Tetragonal Ag3Cu4 from first principles

The starting structure is a calculated one from the Open Quantum Materials Database.

Method
r2SCAN: meta-GGA DFT (VASP), gave the structure
PBEsol: plane-wave DFT (VASP), relaxed for itself
PET-OMat-S: machine-learned potential, relaxed for itself

Computing times, on virtual CPUs of a shared Intel Xeon server
Method | k-points | One run
r2SCAN (VASP) | 12×12×12 | 3.8 min on 8 CPUs
PBEsol (VASP) | 12×12×12 | 2.6 min on 2 CPUs
r2SCAN+D3(BJ) (VASP) | 12×12×12 | 11 min on 4 CPUs
MVS (VASP) | 12×12×12 | 7.8 min on 4 CPUs
PET-OMat-S | n/a | under 1 s on 1 CPU
One run is the wall time to compute the 7-atom cell from scratch, at fixed geometry with those k-points, plus any analysis of its bands, orbitals and charges, which differs between methods.

The density of states is a broadened average over interpolated bands, and can be 20% or more from the value at the Fermi level itself. The k-mesh alone can make changes of about 3% in the density of states, so its trend here is hardly resolved.

Structure
The crystal is tetragonal (I4/mmm). Its primitive cell in POSCAR format:
Ag3Cu4
1.0
0 -2.8804 0
-2.8804 0 0
1.4402 -1.4402 -11.8198
Cu Ag
4 3
Direct
0.1619 0.8381 0.6762
0.8381 0.1619 0.3238
0.2794 0.7206 0.4413
0.7206 0.2794 0.5587
0 0 0
0.4123 0.5877 0.1754
0.5877 0.4123 0.8246

Stability
At 0 K, PET-OMat-S finds no imaginary vibration in a supercell of 28 atoms. In r2SCAN it is unstable against its elements.

Properties
Method | Formation energy (eV/atom) | Volume per atom (Å³) | Bulk modulus (GPa) | Density of states at E_F (states/eV per atom)
r2SCAN | 0.055 | 14.01 | n/a | 0.29
PBEsol | 0.049 | 13.64 | n/a | 0.29
PET-OMat-S | 0.047 | 14.38 | 111 | n/a

It has no band gap in r2SCAN.